Relaxed structures: PdNiGeSi

Superlattices of PdNiGeSi and CoNiGeSi were built with (100) interfaces. Each has n planes of Pd and then n of Co, and n was varied. Indices refer to the conventional cell of the ordered crystal (Pm). Each stands free: its atoms and lattice relaxed, so the two kinds of layer share one in-plane lattice. The two pure crystals are given unstrained, in the same structure.

CoPdNi2Ge2Si2 (Pm), 1 + 1 superlattice, relaxed in PBEsol:
{"group": "Pm", "cell": {"a": 5.336, "b": 3.328, "c": 5.87, "beta": 90.36}, "sites": [["Co", "1b", 0.5027, 0.5, 0.3004], ["Ge", "1a", 0.7959, 0, 0.4278], ["Ge", "1b", 0.1947, 0.5, 0.5862], ["Ni", "1a", 0.495, 0, 0.7038], ["Ni", "1a", 0.9923, 0, 0.81], ["Pd", "1b", 0.0108, 0.5, 0.1772], ["Si", "1a", 0.3352, 0, 0.0741], ["Si", "1b", 0.6735, 0.5, 0.9205]]}

CoPdNi2Ge2Si2 (Pm), 2 + 2 superlattice, relaxed in PBEsol:
{"group": "Pm", "cell": {"a": 5.86, "b": 3.331, "c": 10.678, "beta": 90.2}, "sites": [["Co", "1b", 0.7024, 0.5, 0.2513], ["Co", "1b", 0.8173, 0.5, 0.4917], ["Ge", "1a", 0.5708, 0, 0.1057], ["Ge", "1a", 0.5828, 0, 0.5796], ["Ge", "1b", 0.3948, 0.5, 0.9061], ["Ge", "1b", 0.4232, 0.5, 0.4039], ["Ni", "1a", 0.1831, 0, 0.4977], ["Ni", "1a", 0.189, 0, 0.017], ["Ni", "1a", 0.2918, 0, 0.258], ["Ni", "1a", 0.2999, 0, 0.7392], ["Pd", "1b", 0.6974, 0.5, 0.7469], ["Pd", "1b", 0.8255, 0.5, 0.9993], ["Si", "1a", 0.9095, 0, 0.3448], ["Si", "1a", 0.954, 0, 0.8411], ["Si", "1b", 0.0733, 0.5, 0.1727], ["Si", "1b", 0.0853, 0.5, 0.645]]}

CoNiGeSi (Pm), relaxed in PBEsol:
{"group": "Pm", "cell": {"a": 5.24, "b": 3.212, "c": 5.82, "beta": 90.05}, "sites": [["Co", "1b", 0.4974, 0.5, 0.2959], ["Co", "1b", 0.99, 0.5, 0.1852], ["Ge", "1a", 0.1915, 0, 0.4139], ["Ge", "1b", 0.8118, 0.5, 0.5728], ["Ni", "1a", 0.008, 0, 0.8175], ["Ni", "1a", 0.4995, 0, 0.702], ["Si", "1a", 0.6869, 0, 0.0791], ["Si", "1b", 0.3148, 0.5, 0.9337]]}
